Hf2Si2Ge3C (Fmm2)

This crystal was built from SnSiGe2 (P-4m2; itself made from SiGe by substitution) by replacing 25% of the Ge by C in an ordered pattern, then replacing Sn by Hf.

How was it computed?
Structure relaxed by PBE in the program GPAW. Relaxed separately: the machine-learned potential PET-OMat-S.

Computing times, on virtual CPUs of a shared server
Method | k-points | One run
PBE (GPAW) | 8×8×8 | 3.7 min on 6 CPUs
PET-OMat-S | n/a | under 1 s on 1 CPU
One run is the wall time to compute the 8-atom cell from scratch, at fixed geometry with those k-points, plus any analysis of its bands, orbitals and charges, which differs between methods.

An atom moved by 1.2 Å as the cell relaxed, so its bonds may not be those that it was built with. The cell's proportions changed by 75% as it relaxed. The density of states is a broadened average over interpolated bands, and can be 20% or more from the value at the Fermi level itself. The formation energy's elemental references include diamond-cubic C.

Where are the atoms?
data_Hf2Si2Ge3C
_symmetry_space_group_name_H-M 'Fmm2'
_symmetry_Int_Tables_number 42
_cell_length_a 5.376
_cell_length_b 8.433
_cell_length_c 13.369
_cell_angle_alpha 90
_cell_angle_beta 90
_cell_angle_gamma 90
loop_
_atom_site_label
_atom_site_fract_x
_atom_site_fract_y
_atom_site_fract_z
Si1 0.2311 0 0.2498
C1 0 0 0.8369
Ge1 0 0 0.4545
Ge2 0.25 0.25 0.1435
Hf1 0 0.3258 0.461

What does the calculation predict?
Property | PBE | PET-OMat-S
Formation energy (eV/atom) | 0.185 | 0.179
Volume per atom (Å³) | 18.94 | 18.89
Bulk modulus (GPa) | n/a | 84
Density of states at E_F (states/eV per atom) | 0.46 | n/a

It has no band gap in PBE.

What is known of its stability?
At 0 K, PET-OMat-S finds it unstable, with imaginary vibration in a supercell of 64 atoms (down to 26i cm⁻¹). In PBE it is unstable against its elements.